Relaxed structures: Co2Pt3PdNi2

Biaxial strain was applied to Co2Pt3PdNi2 in the (100) plane. Positive strain is tensile. Indices refer to the conventional cell of the ordered crystal (Pmm2). The atoms and the rest of the lattice relaxed, so that the only stress is the imposed one.

Co2Pt3PdNi2 (Pmm2), -1% biaxial strain in the (100) plane, spin-polarized, relaxed in PBE (VASP):
{"group": "Pmm2", "cell": {"a": 3.782, "b": 3.79, "c": 7.428}, "sites": [["Co", "1a", 0, 0, 0.5064], ["Co", "1a", 0, 0, 0.9935], ["Ni", "1c", 0.5, 0, 0.7426], ["Ni", "1d", 0.5, 0.5, 0.506], ["Pd", "1c", 0.5, 0, 0.2601], ["Pt", "1b", 0, 0.5, 0.261], ["Pt", "1b", 0, 0.5, 0.7375], ["Pt", "1d", 0.5, 0.5, 0.9929]]}

Co2Pt3PdNi2 (Pmm2), -2% biaxial strain in the (100) plane, spin-polarized, relaxed in PBE (VASP):
{"group": "Pmm2", "cell": {"a": 3.744, "b": 3.835, "c": 7.353}, "sites": [["Co", "1a", 0, 0, 0.5071], ["Co", "1a", 0, 0, 0.9929], ["Ni", "1c", 0.5, 0, 0.7431], ["Ni", "1d", 0.5, 0.5, 0.5053], ["Pd", "1c", 0.5, 0, 0.2596], ["Pt", "1b", 0, 0.5, 0.2618], ["Pt", "1b", 0, 0.5, 0.7368], ["Pt", "1d", 0.5, 0.5, 0.9934]]}

Co2Pt3PdNi2 (Pmm2), -3% biaxial strain in the (100) plane, spin-polarized, relaxed in PBE (VASP):
{"group": "Pmm2", "cell": {"a": 3.706, "b": 3.881, "c": 7.278}, "sites": [["Co", "1a", 0, 0, 0.5078], ["Co", "1a", 0, 0, 0.9922], ["Ni", "1c", 0.5, 0, 0.7435], ["Ni", "1d", 0.5, 0.5, 0.5047], ["Pd", "1c", 0.5, 0, 0.2591], ["Pt", "1b", 0, 0.5, 0.2627], ["Pt", "1b", 0, 0.5, 0.736], ["Pt", "1d", 0.5, 0.5, 0.9939]]}

Co2Pt3PdNi2 (Pmm2), -3% biaxial strain in the (100) plane, other dimensions held, spin-polarized, relaxed in PBE (VASP):
{"group": "Pmm2", "cell": {"a": 3.706, "b": 3.745, "c": 7.278}, "sites": [["Co", "1a", 0, 0, 0.5068], ["Co", "1a", 0, 0, 0.9931], ["Ni", "1c", 0.5, 0, 0.7422], ["Ni", "1d", 0.5, 0.5, 0.5059], ["Pd", "1c", 0.5, 0, 0.2602], ["Pt", "1b", 0, 0.5, 0.2614], ["Pt", "1b", 0, 0.5, 0.7372], ["Pt", "1d", 0.5, 0.5, 0.9932]]}
